Relaxed structures: HfPtTe4

In HfPtTe4, every Te atom was replaced by S or Se. Each began in the structure of HfPtTe4, and the atoms and the lattice relaxed within its symmetry.

HfPtTe4 (C2/m), unstable to distortion according to a learned potential, relaxed in r2SCAN+D3(BJ) (VASP):
{"group": "C2/m", "cell": {"a": 14.606, "b": 3.968, "c": 6.724, "beta": 115.3}, "sites": [["Hf", "2a", 0, 0, 0], ["Pt", "2d", 0, 0.5, 0.5], ["Te", "4i", 0.1207, 0, 0.467], ["Te", "4i", 0.1276, 0.5, 0.9411]]}

HfPtTe4 (C2/m), unstable to distortion according to a learned potential, relaxed in rev-vdW-DF2 (VASP):
{"group": "C2/m", "cell": {"a": 14.441, "b": 3.97, "c": 6.678, "beta": 115.72}, "sites": [["Hf", "2a", 0, 0, 0], ["Pt", "2d", 0, 0.5, 0.5], ["Te", "4i", 0.1257, 0, 0.4724], ["Te", "4i", 0.1315, 0.5, 0.9481]]}

HfPtTe4 (C2/m), unstable to distortion according to a learned potential, relaxed in vdW-DF-cx (SIESTA):
{"group": "C2/m", "cell": {"a": 14.351, "b": 3.938, "c": 6.517, "beta": 114.97}, "sites": [["Hf", "2a", 0, 0, 0], ["Pt", "2d", 0, 0.5, 0.5], ["Te", "4i", 0.1296, 0, 0.4749], ["Te", "4i", 0.1341, 0.5, 0.954]]}

HfPtS4 (C2/m), relaxed in r2SCAN+D3(BJ) (VASP):
{"group": "C2/m", "cell": {"a": 12.833, "b": 3.577, "c": 5.944, "beta": 114.21}, "sites": [["Hf", "2a", 0, 0, 0], ["Pt", "2d", 0, 0.5, 0.5], ["S", "4i", 0.1185, 0, 0.4632], ["S", "4i", 0.1239, 0.5, 0.9365]]}

HfPtS4 (C2/m), relaxed in rev-vdW-DF2 (VASP):
{"group": "C2/m", "cell": {"a": 12.758, "b": 3.586, "c": 5.914, "beta": 113.75}, "sites": [["Hf", "2a", 0, 0, 0], ["Pt", "2d", 0, 0.5, 0.5], ["S", "4i", 0.1209, 0, 0.4643], ["S", "4i", 0.1264, 0.5, 0.9386]]}

HfPtS4 (C2/m), relaxed in vdW-DF-cx (SIESTA):
{"group": "C2/m", "cell": {"a": 12.638, "b": 3.568, "c": 5.861, "beta": 114.52}, "sites": [["Hf", "2a", 0, 0, 0], ["Pt", "2d", 0, 0.5, 0.5], ["S", "4i", 0.1239, 0, 0.4704], ["S", "4i", 0.1292, 0.5, 0.9457]]}

HfPtSe4 (C2/m), unstable to distortion according to a learned potential, relaxed in r2SCAN+D3(BJ) (VASP):
{"group": "C2/m", "cell": {"a": 13.477, "b": 3.72, "c": 6.201, "beta": 113.98}, "sites": [["Hf", "2a", 0, 0, 0], ["Pt", "2d", 0, 0.5, 0.5], ["Se", "4i", 0.1205, 0, 0.4633], ["Se", "4i", 0.1263, 0.5, 0.9387]]}

HfPtSe4 (C2/m), unstable to distortion according to a learned potential, relaxed in rev-vdW-DF2 (VASP):
{"group": "C2/m", "cell": {"a": 13.384, "b": 3.733, "c": 6.16, "beta": 113.48}, "sites": [["Hf", "2a", 0, 0, 0], ["Pt", "2d", 0, 0.5, 0.5], ["Se", "4i", 0.1237, 0, 0.4649], ["Se", "4i", 0.1294, 0.5, 0.9416]]}

HfPtSe4 (C2/m), unstable to distortion according to a learned potential, relaxed in vdW-DF-cx (SIESTA):
{"group": "C2/m", "cell": {"a": 13.344, "b": 3.717, "c": 6.098, "beta": 114.04}, "sites": [["Hf", "2a", 0, 0, 0], ["Pt", "2d", 0, 0.5, 0.5], ["Se", "4i", 0.1265, 0, 0.4698], ["Se", "4i", 0.1313, 0.5, 0.9491]]}
